Relaxed structures: Cd2ZnS2Se

One point defect at a time was put into Cd2ZnS2Se: S vacancy (next to 4 Cd); Cd-on-Zn antisite (site 1 of 2); Se vacancy (site 2 of 2). The perfect cell has 24 atoms. Its lattice was held, and the atoms relaxed.

Cd2ZnS2Se (Cm), relaxed in HSE06:
{"group": "Cm", "cell": {"a": 21.428, "b": 4.095, "c": 7.142, "beta": 109.31}, "sites": [["Cd", "2a", 0.0027, 0, 0.9931], ["Cd", "2a", 0.165, 0.5, 0.997], ["Cd", "2a", 0.3305, 0, 0.0012], ["Cd", "2a", 0.3386, 0.5, 0.4994], ["S", "2a", 0.1228, 0.5, 0.6119], ["S", "2a", 0.1273, 0, 0.1425], ["S", "2a", 0.2895, 0.5, 0.1262], ["S", "2a", 0.466, 0.5, 0.6155], ["Se", "2a", 0.283, 0, 0.6147], ["Se", "2a", 0.46, 0, 0.1445], ["Zn", "2a", 0.0055, 0.5, 0.5108], ["Zn", "2a", 0.1593, 0, 0.4931]]}

A neutral S vacancy (next to 4 Cd) in Cd2ZnS2Se (Cm), 24-atom cell, relaxed in HSE06:
23
Lattice="0 8.1906 0 2.3712 4.0953 -6.7364 -10.7139 -2.0477 -0.0154" pbc="T T T"
Cd -4.309 4.104 -6.738
Cd -8.313 6.114 -6.691
Cd -1.611 5.665 -6.648
Cd -1.553 10.666 -6.648
S -2.344 8.186 -6.065
S -5.845 2.139 -5.879
S -5.887 6.064 -5.866
Se 0.973 6.092 -5.802
Se 1.048 10.292 -5.799
Cd -2.202 8.197 -3.553
Zn -6.084 2.06 -3.522
Zn -6.088 6.139 -3.507
Zn -9.446 4.109 -3.352
Zn -9.41 8.18 -3.334
Cd -2.29 4.091 -2.806
S -7.16 4.094 -2.693
S -7.112 8.199 -2.689
Se -3.734 1.968 -2.593
Se -3.728 6.223 -2.595
S 0.196 8.199 -2.594
S 0.201 4.092 -2.53
Cd -10.611 -2.009 -0.034
Cd -7.143 4.091 -0.05

A neutral S vacancy (next to 4 Cd) in Cd2ZnS2Se (Cm), 24-atom cell, relaxed in PBEsol (doubtful: it relaxed to a cell whose proportions differ from the given one's by over 8%):
23
Lattice="-0.0005 8.0872 -0.0002 2.3451 4.0436 -6.6663 -10.5981 -2.0212 -0.0155" pbc="T T T"
Cd -4.235 4.053 -6.665
Cd -1.618 5.562 -6.566
Cd -8.233 6.035 -6.632
Cd -1.561 10.568 -6.567
S -2.304 8.082 -6.023
S -5.774 2.121 -5.815
S -5.826 5.978 -5.806
Se 0.939 6.013 -5.737
Se 1.021 10.163 -5.734
Zn -6.019 2.035 -3.484
Zn -6.025 6.061 -3.472
Cd -2.169 8.094 -3.531
Zn -9.34 4.058 -3.316
Zn -9.303 8.077 -3.297
Cd -2.259 4.04 -2.777
S -7.08 4.043 -2.669
S -7.03 8.096 -2.661
Se -3.703 1.934 -2.558
Se -3.698 6.155 -2.563
S 0.203 8.096 -2.569
S 0.217 4.04 -2.513
Cd -7.067 4.037 -0.051
Cd -10.493 -1.98 -0.032

A neutral S vacancy (next to 4 Cd) in Cd2ZnS2Se (Cm), 24-atom cell, relaxed in r2SCAN:
23
Lattice="0 8.1522 0 2.3629 4.0761 -6.7206 -10.6817 -2.038 -0.0172" pbc="T T T"
Cd -4.269 4.083 -6.714
Cd -8.292 6.083 -6.676
Cd -1.631 5.612 -6.626
Cd -1.575 10.651 -6.624
S -2.331 8.148 -6.071
S -5.826 2.135 -5.86
S -5.87 6.028 -5.847
Se 0.95 6.063 -5.783
Se 1.03 10.243 -5.78
Cd -2.185 8.158 -3.559
Zn -6.067 2.048 -3.517
Zn -6.071 6.111 -3.502
Zn -9.413 4.089 -3.351
Zn -9.374 8.141 -3.331
Cd -2.276 4.072 -2.77
S -7.139 4.074 -2.702
S -7.09 8.16 -2.69
Se -3.732 1.955 -2.589
Se -3.726 6.199 -2.59
S 0.21 8.16 -2.592
S 0.22 4.072 -2.528
Cd -7.126 4.071 -0.061
Cd -10.58 -1.998 -0.034

A neutral Cd-on-Zn antisite (site 1 of 2) in Cd2ZnS2Se (Cm), 24-atom cell, relaxed in HSE06:
24
Lattice="0 8.1906 0 2.3712 4.0953 -6.7364 -10.7139 -2.0477 -0.0154" pbc="T T T"
Cd -4.778 8.197 -6.738
Cd -1.244 10.243 -6.732
S -2.452 4.082 -5.897
Se 1.131 6.146 -5.896
S -2.421 8.203 -5.883
S -5.96 2.048 -5.793
S -5.942 6.145 -5.784
Se 1.183 10.236 -5.754
Zn -6.089 2.034 -3.432
Cd -2.313 4.072 -3.383
Zn -6.054 6.158 -3.418
Cd -2.275 8.212 -3.376
Zn -9.437 0.002 -3.301
Cd -9.439 4.091 -3.311
Se -3.763 2.032 -2.618
S 0.109 3.99 -2.56
S -7.016 4.1 -2.58
Se -3.703 6.155 -2.598
S -7.16 8.189 -2.633
S 0.129 8.294 -2.554
Cd -7.179 -0.004 -0.043
Cd -3.697 2.042 -0.025
Cd -10.627 2.054 -0.048
Cd -10.643 6.137 -0.048

A neutral Cd-on-Zn antisite (site 1 of 2) in Cd2ZnS2Se (Cm), 24-atom cell, relaxed in PBEsol (doubtful: it relaxed to a cell whose proportions differ from the given one's by over 8%):
24
Lattice="-0.0005 8.0872 -0.0002 2.3451 4.0436 -6.6663 -10.5981 -2.0212 -0.0155" pbc="T T T"
Cd -4.733 8.096 -6.672
Cd -1.231 10.114 -6.668
S -2.433 4.029 -5.833
Se 1.108 6.069 -5.835
S -2.401 8.101 -5.817
S -5.899 2.024 -5.723
S -5.879 6.068 -5.714
Se 1.165 10.106 -5.684
Zn -6.034 2.008 -3.397
Zn -5.993 6.083 -3.38
Zn -9.325 0.003 -3.263
Cd -9.33 4.039 -3.274
Cd -2.276 4.019 -3.344
Cd -2.237 8.109 -3.335
Se -3.733 2.005 -2.599
S -6.929 4.05 -2.554
Se -3.67 6.078 -2.578
S -7.079 8.085 -2.61
S 0.116 3.933 -2.535
S 0.138 8.196 -2.53
Cd -10.509 2.03 -0.051
Cd -10.527 6.059 -0.053
Cd -7.107 -0.003 -0.049
Cd -3.668 2.017 -0.032

A neutral Cd-on-Zn antisite (site 1 of 2) in Cd2ZnS2Se (Cm), 24-atom cell, relaxed in r2SCAN:
24
Lattice="0 8.1522 0 2.3629 4.0761 -6.7206 -10.6817 -2.038 -0.0172" pbc="T T T"
Cd -4.771 8.161 -6.728
Cd -1.241 10.195 -6.721
S -2.455 4.06 -5.88
Se 1.113 6.118 -5.884
S -2.422 8.167 -5.864
S -5.948 2.041 -5.767
S -5.926 6.116 -5.757
Se 1.175 10.187 -5.729
Zn -6.076 2.024 -3.427
Cd -2.297 4.05 -3.371
Zn -6.035 6.13 -3.41
Cd -2.256 8.174 -3.362
Zn -9.397 0.002 -3.296
Cd -9.404 4.071 -3.306
Se -3.765 2.02 -2.62
S 0.121 3.96 -2.554
S -6.983 4.082 -2.581
Se -3.699 6.127 -2.597
S -7.135 8.15 -2.639
S 0.143 8.266 -2.55
Cd -7.165 -0.004 -0.054
Cd -10.612 6.108 -0.051
Cd -10.593 2.044 -0.049
Cd -3.7 2.033 -0.034

A neutral Se vacancy (site 2 of 2) in Cd2ZnS2Se (Cm), 24-atom cell, relaxed in HSE06:
23
Lattice="0 8.1906 0 2.3712 4.0953 -6.7364 -10.7139 -2.0477 -0.0154" pbc="T T T"
Cd -4.823 4.059 -6.673
Cd -1.248 6.135 -6.712
Cd -4.721 8.238 -6.735
Cd 2.18 8.626 -6.705
Cd 2.113 11.796 -6.703
S -2.33 3.963 -6.007
S -2.264 8.339 -6.016
Se 1.263 6.139 -5.876
S -6.138 1.989 -5.829
S -6.049 6.203 -5.829
Zn -6.13 2.063 -3.458
Cd -2.306 4.068 -3.486
Cd -2.299 8.224 -3.5
Zn -9.405 4.105 -3.415
Zn -6.091 6.131 -3.449
Zn -9.498 -0.007 -2.729
Se -3.689 6.153 -2.65
Se -3.771 2.044 -2.625
S -7.162 4.106 -2.63
S 0.153 4.116 -2.588
S -7.189 8.184 -2.59
S 0.146 8.167 -2.584
Cd -3.01 6.163 -0.037

A neutral Se vacancy (site 2 of 2) in Cd2ZnS2Se (Cm), 24-atom cell, relaxed in PBEsol (doubtful: it relaxed to a cell whose proportions differ from the given one's by over 8%):
23
Lattice="-0.0005 8.0872 -0.0002 2.3451 4.0436 -6.6663 -10.5981 -2.0212 -0.0155" pbc="T T T"
Cd -4.662 8.14 -6.665
Cd -4.781 4.005 -6.611
Cd -1.24 6.053 -6.632
Cd 2.142 8.54 -6.636
Cd 2.074 11.628 -6.633
S -2.303 3.889 -5.958
S -2.225 8.254 -5.962
S -6.091 1.961 -5.766
S -5.991 6.129 -5.766
Se 1.259 6.06 -5.815
Cd -2.281 4.019 -3.458
Cd -2.272 8.12 -3.467
Zn -6.072 2.037 -3.422
Zn -9.307 4.053 -3.376
Zn -6.031 6.054 -3.412
Zn -9.395 -0.006 -2.696
Se -3.743 2.019 -2.596
S -7.086 4.056 -2.604
S 0.151 4.071 -2.561
Se -3.66 6.076 -2.613
S -7.106 8.082 -2.572
S 0.145 8.056 -2.553
Cd -2.916 6.085 -0.03

A neutral Se vacancy (site 2 of 2) in Cd2ZnS2Se (Cm), 24-atom cell, relaxed in r2SCAN:
23
Lattice="0 8.1522 0 2.3629 4.0761 -6.7206 -10.6817 -2.038 -0.0172" pbc="T T T"
Cd -4.816 4.037 -6.662
Cd -1.25 6.103 -6.695
Cd -4.701 8.203 -6.724
Cd 2.158 8.61 -6.681
Cd 2.091 11.72 -6.679
S -2.323 3.926 -6.003
S -2.247 8.315 -6.008
Se 1.263 6.111 -5.86
S -6.135 1.976 -5.809
S -6.037 6.177 -5.81
Zn -6.121 2.053 -3.453
Cd -2.298 4.049 -3.482
Cd -2.291 8.186 -3.493
Zn -9.374 4.086 -3.412
Zn -6.076 6.102 -3.444
Zn -9.467 -0.007 -2.713
Se -3.778 2.035 -2.624
S -7.143 4.088 -2.634
S 0.162 4.098 -2.584
Se -3.691 6.124 -2.64
S -7.169 8.145 -2.598
S 0.155 8.127 -2.578
Cd -2.951 6.133 -0.031
